Relaxed structures: Ca3Ni8In

Hydrostatic pressure was applied to Ca3Ni8In. The atoms and the lattice relaxed at each pressure.

Ca3Ni8In (R3m), relaxed in r2SCAN (VASP):
{"group": "R3m", "cell": {"a": 4.976, "c": 24.513}, "sites": [["Ca", "3a", 0, 0, 0], ["Ca", "3a", 0, 0, 0.1262], ["Ca", "3a", 0, 0, 0.5024], ["In", "3a", 0, 0, 0.6256], ["Ni", "3a", 0, 0, 0.3131], ["Ni", "3a", 0, 0, 0.8136], ["Ni", "9b", 0.0027, 0.5014, 0.5656], ["Ni", "9b", 0.1696, 0.3392, 0.395]]}

Ca3Ni8In (R3m), relaxed in SG4 (VASP):
{"group": "R3m", "cell": {"a": 4.955, "c": 24.388}, "sites": [["Ca", "3a", 0, 0, 0.0001], ["Ca", "3a", 0, 0, 0.1262], ["Ca", "3a", 0, 0, 0.5022], ["In", "3a", 0, 0, 0.6256], ["Ni", "3a", 0, 0, 0.3131], ["Ni", "3a", 0, 0, 0.8136], ["Ni", "9b", 0.0027, 0.5013, 0.5655], ["Ni", "9b", 0.1694, 0.3387, 0.395]]}

Ca3Ni8In (R3m), at 5 GPa, relaxed in r2SCAN (VASP):
{"group": "R3m", "cell": {"a": 4.91, "c": 24.186}, "sites": [["Ca", "3a", 0, 0, 0.0004], ["Ca", "3a", 0, 0, 0.1264], ["Ca", "3a", 0, 0, 0.5019], ["In", "3a", 0, 0, 0.6254], ["Ni", "3a", 0, 0, 0.3131], ["Ni", "3a", 0, 0, 0.8136], ["Ni", "9b", 0.0027, 0.5013, 0.5655], ["Ni", "9b", 0.1694, 0.3387, 0.3951]]}

Ca3Ni8In (R3m), at 5 GPa, relaxed in PBEsol (VASP):
{"group": "R3m", "cell": {"a": 4.88, "c": 24.023}, "sites": [["Ca", "3a", 0, 0, 0.4982], ["Ca", "3a", 0, 0, 0.8736], ["Ca", "3a", 0, 0, 0.9995], ["In", "3a", 0, 0, 0.3746], ["Ni", "3a", 0, 0, 0.1864], ["Ni", "3a", 0, 0, 0.6868], ["Ni", "9b", 0.0049, 0.5025, 0.9381], ["Ni", "9b", 0.1679, 0.3359, 0.768]]}

Ca3Ni8In (R3m), at 5 GPa, relaxed in SG4 (VASP):
{"group": "R3m", "cell": {"a": 4.889, "c": 24.064}, "sites": [["Ca", "3a", 0, 0, 0.0005], ["Ca", "3a", 0, 0, 0.1264], ["Ca", "3a", 0, 0, 0.5018], ["In", "3a", 0, 0, 0.6254], ["Ni", "3a", 0, 0, 0.3132], ["Ni", "3a", 0, 0, 0.8136], ["Ni", "9b", 0.0026, 0.5013, 0.5654], ["Ni", "9b", 0.1692, 0.3383, 0.3952]]}

Ca3Ni8In (R3m), at 10 GPa, relaxed in r2SCAN (VASP):
{"group": "R3m", "cell": {"a": 4.855, "c": 23.91}, "sites": [["Ca", "3a", 0, 0, 0.0007], ["Ca", "3a", 0, 0, 0.1266], ["Ca", "3a", 0, 0, 0.5016], ["In", "3a", 0, 0, 0.6252], ["Ni", "3a", 0, 0, 0.3132], ["Ni", "3a", 0, 0, 0.8136], ["Ni", "9b", 0.0026, 0.5013, 0.5654], ["Ni", "9b", 0.1692, 0.3384, 0.3952]]}

Ca3Ni8In (R3m), at 10 GPa, relaxed in PBEsol (VASP):
{"group": "R3m", "cell": {"a": 4.826, "c": 23.754}, "sites": [["Ca", "3a", 0, 0, 0.0007], ["Ca", "3a", 0, 0, 0.1265], ["Ca", "3a", 0, 0, 0.5014], ["In", "3a", 0, 0, 0.6253], ["Ni", "3a", 0, 0, 0.3133], ["Ni", "3a", 0, 0, 0.8137], ["Ni", "9b", 0.0025, 0.5012, 0.5653], ["Ni", "9b", 0.169, 0.338, 0.3953]]}

Ca3Ni8In (R3m), at 10 GPa, relaxed in SG4 (VASP):
{"group": "R3m", "cell": {"a": 4.834, "c": 23.791}, "sites": [["Ca", "3a", 0, 0, 0.0007], ["Ca", "3a", 0, 0, 0.1265], ["Ca", "3a", 0, 0, 0.5014], ["In", "3a", 0, 0, 0.6253], ["Ni", "3a", 0, 0, 0.3132], ["Ni", "3a", 0, 0, 0.8137], ["Ni", "9b", 0.0025, 0.5013, 0.5653], ["Ni", "9b", 0.169, 0.338, 0.3953]]}

Ca3Ni8In (R3m), at 15 GPa, relaxed in r2SCAN (VASP):
{"group": "R3m", "cell": {"a": 4.807, "c": 23.672}, "sites": [["Ca", "3a", 0, 0, 0.0009], ["Ca", "3a", 0, 0, 0.1267], ["Ca", "3a", 0, 0, 0.5013], ["In", "3a", 0, 0, 0.6251], ["Ni", "3a", 0, 0, 0.3132], ["Ni", "3a", 0, 0, 0.8137], ["Ni", "9b", 0.0026, 0.5013, 0.5653], ["Ni", "9b", 0.1691, 0.3382, 0.3953]]}

Ca3Ni8In (R3m), at 15 GPa, relaxed in PBEsol (VASP):
{"group": "R3m", "cell": {"a": 4.779, "c": 23.523}, "sites": [["Ca", "3a", 0, 0, 0.001], ["Ca", "3a", 0, 0, 0.1266], ["Ca", "3a", 0, 0, 0.5012], ["In", "3a", 0, 0, 0.6252], ["Ni", "3a", 0, 0, 0.3133], ["Ni", "3a", 0, 0, 0.8137], ["Ni", "9b", 0.0025, 0.5012, 0.5652], ["Ni", "9b", 0.1689, 0.3377, 0.3954]]}

Ca3Ni8In (R3m), at 15 GPa, relaxed in SG4 (VASP):
{"group": "R3m", "cell": {"a": 4.786, "c": 23.557}, "sites": [["Ca", "3a", 0, 0, 0.001], ["Ca", "3a", 0, 0, 0.1266], ["Ca", "3a", 0, 0, 0.5012], ["In", "3a", 0, 0, 0.6252], ["Ni", "3a", 0, 0, 0.3133], ["Ni", "3a", 0, 0, 0.8137], ["Ni", "9b", 0.0025, 0.5012, 0.5653], ["Ni", "9b", 0.1689, 0.3378, 0.3953]]}

Ca3Ni8In (R3m), at 20 GPa, relaxed in r2SCAN (VASP):
{"group": "R3m", "cell": {"a": 4.764, "c": 23.461}, "sites": [["Ca", "3a", 0, 0, 0.499], ["Ca", "3a", 0, 0, 0.8733], ["Ca", "3a", 0, 0, 0.9989], ["In", "3a", 0, 0, 0.375], ["Ni", "3a", 0, 0, 0.1863], ["Ni", "3a", 0, 0, 0.6868], ["Ni", "9b", 0.0046, 0.5023, 0.938], ["Ni", "9b", 0.168, 0.3359, 0.768]]}

Ca3Ni8In (R3m), at 20 GPa, relaxed in PBEsol (VASP):
{"group": "R3m", "cell": {"a": 4.738, "c": 23.318}, "sites": [["Ca", "3a", 0, 0, 0.0012], ["Ca", "3a", 0, 0, 0.1267], ["Ca", "3a", 0, 0, 0.5009], ["In", "3a", 0, 0, 0.6251], ["Ni", "3a", 0, 0, 0.3133], ["Ni", "3a", 0, 0, 0.8137], ["Ni", "9b", 0.0024, 0.5012, 0.5652], ["Ni", "9b", 0.1688, 0.3375, 0.3955]]}

Ca3Ni8In (R3m), at 20 GPa, relaxed in SG4 (VASP):
{"group": "R3m", "cell": {"a": 4.744, "c": 23.349}, "sites": [["Ca", "3a", 0, 0, 0.0012], ["Ca", "3a", 0, 0, 0.1267], ["Ca", "3a", 0, 0, 0.5009], ["In", "3a", 0, 0, 0.6251], ["Ni", "3a", 0, 0, 0.3133], ["Ni", "3a", 0, 0, 0.8137], ["Ni", "9b", 0.0024, 0.5012, 0.5652], ["Ni", "9b", 0.1688, 0.3376, 0.3954]]}
